Relaxed structures: HfO2

A uniaxial stress strained HfO2 along [001]. Positive strain is tensile. The atoms and the rest of the lattice relaxed, so that the only stress is the imposed one.

HfO2 (Pca21), relaxed in HSE06:
{"group": "Pca2_1", "cell": {"a": 5.245, "b": 5.034, "c": 5.061}, "sites": [["Hf", "4a", 0.0326, 0.2333, 0.0015], ["O", "4a", 0.1344, 0.4312, 0.359], ["O", "4a", 0.2318, 0.9625, 0.7507]]}

HfO2 (Pca21), -0.75% uniaxial strain along [001], relaxed in HSE06:
{"group": "Pca2_1", "cell": {"a": 5.252, "b": 5.043, "c": 5.024}, "sites": [["Hf", "4a", 0.0324, 0.2333, 0.0008], ["O", "4a", 0.1335, 0.4301, 0.3603], ["O", "4a", 0.2322, 0.9623, 0.7502]]}

HfO2 (Pca21), -0.75% uniaxial strain along [001], relaxed in PBEsol:
{"group": "Pca2_1", "cell": {"a": 5.236, "b": 5.027, "c": 5.004}, "sites": [["Hf", "4a", 0.0328, 0.2325, 0.9983], ["O", "4a", 0.131, 0.4272, 0.363], ["O", "4a", 0.2343, 0.9595, 0.7499]]}

HfO2 (Pca21), -0.75% uniaxial strain along [001], relaxed in r2SCAN:
{"group": "Pca2_1", "cell": {"a": 5.254, "b": 5.04, "c": 5.022}, "sites": [["Hf", "4a", 0.0324, 0.233, 0.9996], ["O", "4a", 0.1321, 0.4289, 0.362], ["O", "4a", 0.2325, 0.9609, 0.7497]]}

HfO2 (Pca21), -1.5% uniaxial strain along [001], relaxed in HSE06:
{"group": "Pca2_1", "cell": {"a": 5.26, "b": 5.053, "c": 4.986}, "sites": [["Hf", "4a", 0.0323, 0.2333, 0.9999], ["O", "4a", 0.1325, 0.4289, 0.3619], ["O", "4a", 0.2326, 0.962, 0.7494]]}

HfO2 (Pca21), -1.5% uniaxial strain along [001], relaxed in PBEsol:
{"group": "Pca2_1", "cell": {"a": 5.245, "b": 5.036, "c": 4.966}, "sites": [["Hf", "4a", 0.0327, 0.2324, 0.9974], ["O", "4a", 0.1298, 0.4258, 0.3649], ["O", "4a", 0.2347, 0.9593, 0.749]]}

HfO2 (Pca21), -1.5% uniaxial strain along [001], relaxed in r2SCAN:
{"group": "Pca2_1", "cell": {"a": 5.262, "b": 5.049, "c": 4.984}, "sites": [["Hf", "4a", 0.0322, 0.233, 0.9987], ["O", "4a", 0.131, 0.4277, 0.3637], ["O", "4a", 0.233, 0.9606, 0.7489]]}

HfO2 (Pca21), -2.25% uniaxial strain along [001], relaxed in HSE06:
{"group": "Pca2_1", "cell": {"a": 5.268, "b": 5.062, "c": 4.948}, "sites": [["Hf", "4a", 0.0322, 0.2332, 0.9989], ["O", "4a", 0.1312, 0.4275, 0.3639], ["O", "4a", 0.2331, 0.9617, 0.7485]]}

HfO2 (Pca21), -2.25% uniaxial strain along [001], relaxed in PBEsol:
{"group": "Pca2_1", "cell": {"a": 5.254, "b": 5.044, "c": 4.928}, "sites": [["Hf", "4a", 0.0326, 0.2325, 0.9963], ["O", "4a", 0.1285, 0.4243, 0.3671], ["O", "4a", 0.2351, 0.959, 0.7479]]}

HfO2 (Pca21), -2.25% uniaxial strain along [001], relaxed in r2SCAN:
{"group": "Pca2_1", "cell": {"a": 5.27, "b": 5.058, "c": 4.946}, "sites": [["Hf", "4a", 0.0321, 0.233, 0.9977], ["O", "4a", 0.1298, 0.4263, 0.3656], ["O", "4a", 0.2334, 0.9603, 0.748]]}

HfO2 (Pca21), -2.25% uniaxial strain along [001], other dimensions held, relaxed in HSE06:
{"group": "Pca2_1", "cell": {"a": 5.245, "b": 5.034, "c": 4.948}, "sites": [["Hf", "4a", 0.0323, 0.2327, 0.998], ["O", "4a", 0.13, 0.4257, 0.3654], ["O", "4a", 0.2351, 0.96, 0.7478]]}

HfO2 (Pca21), -2.25% uniaxial strain along [001], other dimensions held, relaxed in PBEsol:
{"group": "Pca2_1", "cell": {"a": 5.228, "b": 5.017, "c": 4.928}, "sites": [["Hf", "4a", 0.0329, 0.2319, 0.9954], ["O", "4a", 0.127, 0.4224, 0.3688], ["O", "4a", 0.2371, 0.9574, 0.7471]]}

HfO2 (Pca21), -2.25% uniaxial strain along [001], other dimensions held, relaxed in r2SCAN:
{"group": "Pca2_1", "cell": {"a": 5.247, "b": 5.031, "c": 4.946}, "sites": [["Hf", "4a", 0.0324, 0.2324, 0.9968], ["O", "4a", 0.1285, 0.4244, 0.3673], ["O", "4a", 0.2355, 0.9586, 0.7472]]}
